Crystal record: KV2Br3Cl3 (Cm)

This crystal was derived from KV2Cl6 (P-31m) by replacing 50% of the Cl by Br in an ordered pattern.

r2SCAN: meta-GGA DFT (VASP), gave the structure
PBEsol: plane-wave DFT (GPAW), relaxed for itself
SevenNet-0: machine-learned potential, relaxed for itself
MS-PBEl: meta-GGA DFT (VASP), at the r2SCAN geometry

Computing times, on virtual CPUs of a shared AMD EPYC server
Method | k-points | One run
r2SCAN (VASP) | 6×6×5 | not given
r2SCAN (GPAW) | 6×6×5 | 15 min on 8 CPUs
PBEsol (GPAW) | 6×6×5 | 5.4 min on 8 CPUs
MS-PBEl (VASP) | 6×6×5 | not given
HSE06 (VASP) | 3×3×3 | not given
SevenNet-0 | n/a | under 1 s on 1 CPU
One run is the wall time to compute the 9-atom cell from scratch, at fixed geometry with those k-points, plus any analysis of its bands, orbitals and charges, which differs between methods.

The formation energy's elemental references include the Br2 molecule. MS-PBEl is a meta-GGA “made simple”, meant for molecules on metals. The density of states is a broadened average over interpolated bands, and can be 20% or more from the value at the Fermi level itself. The spins were started parallel, and another order may lie lower.

Monoclinic, Cm (No. 8), with a = 6.480 Å, b = 11.322 Å, c = 7.050 Å, β = 90.2°
Br 2a (0.386, 0, 0.732), 4b (0.184, 0.1780, 0.288)
Cl 2a (0.632, 0, 0.319), 4b (0.322, 0.3094, 0.691)
K 2a (0.946, 0, 0.985)
V 4b (0.011, 0.3338, 0.503)

Property | r2SCAN | PBEsol | SevenNet-0 | MS-PBEl
Formation energy (eV/atom) | −1.674 | −1.346 | −1.369 | n/a
Spin moment per atom (μB) | 0.56 | 0.56 | n/a | 0.56
Volume per atom (Å³) | 28.73 | 27.74 | 30.01 | n/a
Bulk modulus (GPa) | n/a | n/a | 15 | n/a
Density of states within 0.4 eV of E_F (states/eV per atom) | 0.43 | 0.67 | n/a | 0.34

It has no band gap in r2SCAN, and the states at the Fermi level are mainly V d. PBEsol+DMFT in the program w2dynamics has no result, as its self-consistent loop didn't settle.

At 0 K, SevenNet-0 finds no imaginary vibration in a supercell of 72 atoms. Its r2SCAN energy of mixing from KV2Cl6 and KV2Br6 in the P-31m structure is −6 meV/atom.